Relaxed structures: MoSSe

In a sheet of MoSSe, every Mo atom was replaced by Nb, W or Re. Each began in the structure of MoSSe, and the atoms and the in-plane lattice relaxed within its symmetry.

A sheet of MoSSe, relaxed in LDA (GPAW):
3
Lattice="3.1775 0 0 -1.5887 2.7518 0 0 0 16.2426" pbc="T T F"
Se 0 1.835 6.519
Mo 1.589 0.917 8.209
S 0 1.835 9.726

A sheet of MoSSe, relaxed in r2SCAN+rVV10 (VASP):
3
Lattice="3.2401 0 0 -1.6201 2.806 0 0 0 16.2426" pbc="T T F"
Se 0 1.871 6.516
Mo 1.62 0.935 8.208
S 0 1.871 9.729

A sheet of MoSSe, relaxed in PBEsol (CP2K):
3
Lattice="3.2143 0 0 -1.6072 2.7837 0 0 0 16.2426" pbc="T T F"
Se 0 1.856 6.5
Mo 1.607 0.928 8.212
S 0 1.856 9.741

A sheet of NbSSe, relaxed in LDA (GPAW):
3
Lattice="3.3354 0 0 -1.6677 2.8885 0 0 0 16.2846" pbc="T T F"
Se 0 1.926 6.535
Nb 1.668 0.963 8.248
S 0 1.926 9.734

A sheet of NbSSe, relaxed in PBEsol (CP2K):
3
Lattice="3.3735 0 0 -1.6867 2.9215 0 0 0 16.2846" pbc="T T F"
Se 0 1.948 6.515
Nb 1.687 0.974 8.253
S 0 1.948 9.75

A sheet of WSSe, relaxed in LDA (GPAW):
3
Lattice="3.1824 0 0 -1.5912 2.7561 0 0 0 16.2583" pbc="T T F"
Se 0 1.837 6.519
W 1.591 0.919 8.217
S 0 1.837 9.742

A sheet of ReSSe, unstable to distortion according to a learned potential, relaxed in LDA (GPAW):
3
Lattice="3.0419 0 0 -1.5209 2.6343 0 0 0 16.2188" pbc="T T F"
Se 0 1.756 6.37
Re 1.521 0.878 8.255
S 0 1.756 9.792

A sheet of ReSSe, unstable to distortion according to a learned potential, relaxed in r2SCAN+rVV10 (VASP):
3
Lattice="3.1417 0 0 -1.5708 2.7208 0 0 0 16.2188" pbc="T T F"
Se 0 1.814 6.406
Re 1.571 0.907 8.25
S 0 1.814 9.76

A sheet of ReSSe, unstable to distortion according to a learned potential, relaxed in PBEsol (CP2K):
3
Lattice="3.0756 0 0 -1.5378 2.6635 0 0 0 16.2188" pbc="T T F"
Se 0 1.776 6.353
Re 1.538 0.888 8.262
S 0 1.776 9.801

A sheet of NbSSe, held on the lattice of MoSSe, relaxed in LDA (GPAW):
3
Lattice="3.1775 0 0 -1.5888 2.7518 0 0 0 16.2426" pbc="T T F"
Se 0 1.835 6.455
Nb 1.589 0.917 8.222
S 0 1.835 9.776

A sheet of NbSSe, held on the lattice of MoSSe, relaxed in PBEsol (CP2K):
3
Lattice="3.2145 0 0 -1.6072 2.7838 0 0 0 16.2426" pbc="T T F"
Se 0 1.856 6.438
Nb 1.607 0.928 8.228
S 0 1.856 9.788
